Relaxed structures: Ba2SnGe

In Ba2SnGe, a fraction x of the Sn atoms was replaced by Pb. Every composition used one cell of 12 atoms with 3 of these sites, and the atoms and the lattice relaxed.

Ba2SnGe (C2), relaxed in r2SCAN:
{"group": "C2", "cell": {"a": 5.249, "b": 12.331, "c": 4.526, "beta": 90.03}, "sites": [["Ba", "2a", 0, 0.0011, 0], ["Ba", "2b", 0, 0.2731, 0.5], ["Ge", "2b", 0, 0.5645, 0.5], ["Sn", "2a", 0, 0.7014, 0]]}

Ba2SnGe (C2), relaxed in PBEsol:
{"group": "C2", "cell": {"a": 5.151, "b": 12.221, "c": 4.436, "beta": 90.03}, "sites": [["Ba", "2a", 0, 0.9995, 0], ["Ba", "2b", 0, 0.2753, 0.5], ["Ge", "2b", 0, 0.5636, 0.5], ["Sn", "2a", 0, 0.7016, 0]]}

Ba2SnGe (C2), relaxed in HSE06:
{"group": "C2", "cell": {"a": 5.253, "b": 12.314, "c": 4.519, "beta": 90.02}, "sites": [["Ba", "2a", 0, 0.0017, 0], ["Ba", "2b", 0, 0.2721, 0.5], ["Ge", "2b", 0, 0.5647, 0.5], ["Sn", "2a", 0, 0.7015, 0]]}

Ba2SnGe (started in C2), relaxed in HISS:
{"group": "Amm2", "cell": {"a": 4.496, "b": 5.263, "c": 12.269}, "sites": [["Ba", "2a", 0, 0, 0.998], ["Ba", "2b", 0.5, 0, 0.7281], ["Ge", "2b", 0.5, 0, 0.4352], ["Sn", "2a", 0, 0, 0.2987]]}

Ba6Sn2PbGe3 (C2), relaxed in PBEsol:
{"group": "C2", "cell": {"a": 10.326, "b": 12.234, "c": 6.829, "beta": 101.02}, "sites": [["Ba", "2a", 0, 0.9985, 0], ["Ba", "2b", 0, 0.2249, 0.5], ["Ba", "4c", 0.1647, 0.7257, 0.8325], ["Ba", "4c", 0.1673, 0.5007, 0.3322], ["Ge", "2b", 0, 0.9355, 0.5], ["Ge", "4c", 0.169, 0.4381, 0.8303], ["Pb", "2a", 0, 0.2946, 0], ["Sn", "4c", 0.1676, 0.7988, 0.3344]]}

Ba6Sn2PbGe3 (C2), relaxed in HSE06:
{"group": "C2", "cell": {"a": 10.513, "b": 12.333, "c": 6.955, "beta": 100.93}, "sites": [["Ba", "2a", 0, 0.9966, 0], ["Ba", "2b", 0, 0.2281, 0.5], ["Ba", "4c", 0.1651, 0.7285, 0.8323], ["Ba", "4c", 0.1673, 0.4986, 0.3324], ["Ge", "2b", 0, 0.9346, 0.5], ["Ge", "4c", 0.1692, 0.4369, 0.8305], ["Pb", "2a", 0, 0.2948, 0], ["Sn", "4c", 0.1673, 0.7989, 0.3341]]}

Ba6Sn2PbGe3 (C2), relaxed in HISS:
{"group": "C2", "cell": {"a": 10.484, "b": 12.285, "c": 6.948, "beta": 100.61}, "sites": [["Ba", "2a", 0, 0.9963, 0], ["Ba", "2b", 0, 0.2285, 0.5], ["Ba", "4c", 0.1652, 0.7289, 0.8326], ["Ba", "4c", 0.1671, 0.4982, 0.3322], ["Ge", "2b", 0, 0.9346, 0.5], ["Ge", "4c", 0.1691, 0.4367, 0.8305], ["Pb", "2a", 0, 0.2949, 0], ["Sn", "4c", 0.1672, 0.7991, 0.3342]]}

Ba6SnPb2Ge3 (C2), relaxed in PBEsol:
{"group": "C2", "cell": {"a": 10.391, "b": 12.251, "c": 6.856, "beta": 101.42}, "sites": [["Ba", "2a", 0, 0.5599, 0], ["Ba", "2b", 0, 0.3343, 0.5], ["Ba", "4c", 0.1661, 0.8321, 0.8345], ["Ba", "4c", 0.1687, 0.059, 0.3344], ["Ge", "2a", 0, 0.2733, 0], ["Ge", "4c", 0.1643, 0.7706, 0.3362], ["Pb", "4c", 0.1655, 0.1283, 0.8323], ["Sn", "2b", 0, 0.6325, 0.5]]}

Ba2PbGe (C2), relaxed in r2SCAN:
{"group": "C2", "cell": {"a": 5.254, "b": 12.372, "c": 4.628, "beta": 90.04}, "sites": [["Ba", "2a", 0, 0.0024, 0], ["Ba", "2b", 0, 0.2714, 0.5], ["Ge", "2b", 0, 0.5614, 0.5], ["Pb", "2a", 0, 0.7047, 0]]}

Ba2PbGe (C2), relaxed in PBEsol:
{"group": "C2", "cell": {"a": 5.162, "b": 12.271, "c": 4.545, "beta": 90.04}, "sites": [["Ba", "2a", 0, 0.0009, 0], ["Ba", "2b", 0, 0.2735, 0.5], ["Ge", "2b", 0, 0.5609, 0.5], ["Pb", "2a", 0, 0.7047, 0]]}

Ba2PbGe (C2), relaxed in HSE06:
{"group": "C2", "cell": {"a": 5.263, "b": 12.37, "c": 4.616, "beta": 90.03}, "sites": [["Ba", "2a", 0, 0.0028, 0], ["Ba", "2b", 0, 0.2707, 0.5], ["Ge", "2b", 0, 0.5619, 0.5], ["Pb", "2a", 0, 0.7046, 0]]}
